Relaxed structures: HfNb3Si4

A uniaxial stress strained HfNb3Si4 along [100]. Positive strain is tensile. Indices refer to the conventional cell of the ordered crystal (Pm). The atoms and the rest of the lattice relaxed, so that the only stress is the imposed one.

HfNb3Si4 (Pm), -1.2% uniaxial strain along [100], relaxed in PBE (GPAW):
{"group": "Pm", "cell": {"a": 5.039, "b": 3.781, "c": 6.658, "beta": 90.5}, "sites": [["Hf", "1b", 0.3717, 0.5, 0.3227], ["Nb", "1a", 0.6246, 0, 0.6749], ["Nb", "1a", 0.8724, 0, 0.1815], ["Nb", "1b", 0.1301, 0.5, 0.8208], ["Si", "1a", 0.1359, 0, 0.5498], ["Si", "1a", 0.3589, 0, 0.0368], ["Si", "1b", 0.6449, 0.5, 0.9527], ["Si", "1b", 0.8614, 0.5, 0.4608]]}

HfNb3Si4 (Pm), +1.2% uniaxial strain along [100], relaxed in PBE (GPAW):
{"group": "Pm", "cell": {"a": 5.161, "b": 3.752, "c": 6.617, "beta": 90.55}, "sites": [["Hf", "1b", 0.3731, 0.5, 0.3255], ["Nb", "1a", 0.6229, 0, 0.6729], ["Nb", "1a", 0.8728, 0, 0.1791], ["Nb", "1b", 0.1294, 0.5, 0.8229], ["Si", "1a", 0.1356, 0, 0.551], ["Si", "1a", 0.359, 0, 0.0373], ["Si", "1b", 0.645, 0.5, 0.9516], ["Si", "1b", 0.8621, 0.5, 0.4596]]}

HfNb3Si4 (Pm), +2.4% uniaxial strain along [100], relaxed in PBE (GPAW):
{"group": "Pm", "cell": {"a": 5.222, "b": 3.737, "c": 6.599, "beta": 90.59}, "sites": [["Hf", "1b", 0.3737, 0.5, 0.3266], ["Nb", "1a", 0.6222, 0, 0.6721], ["Nb", "1a", 0.8728, 0, 0.1781], ["Nb", "1b", 0.1291, 0.5, 0.8239], ["Si", "1a", 0.1357, 0, 0.5514], ["Si", "1a", 0.3589, 0, 0.0373], ["Si", "1b", 0.6454, 0.5, 0.9513], ["Si", "1b", 0.8623, 0.5, 0.4593]]}

HfNb3Si4 (Pm), +2.4% uniaxial strain along [100], other dimensions held, relaxed in PBE (GPAW):
{"group": "Pm", "cell": {"a": 5.222, "b": 3.767, "c": 6.636, "beta": 90.54}, "sites": [["Hf", "1b", 0.3734, 0.5, 0.3262], ["Nb", "1a", 0.6224, 0, 0.6724], ["Nb", "1a", 0.8725, 0, 0.1789], ["Nb", "1b", 0.1296, 0.5, 0.8232], ["Si", "1a", 0.1355, 0, 0.5513], ["Si", "1a", 0.3588, 0, 0.0373], ["Si", "1b", 0.6454, 0.5, 0.9513], ["Si", "1b", 0.8623, 0.5, 0.4595]]}
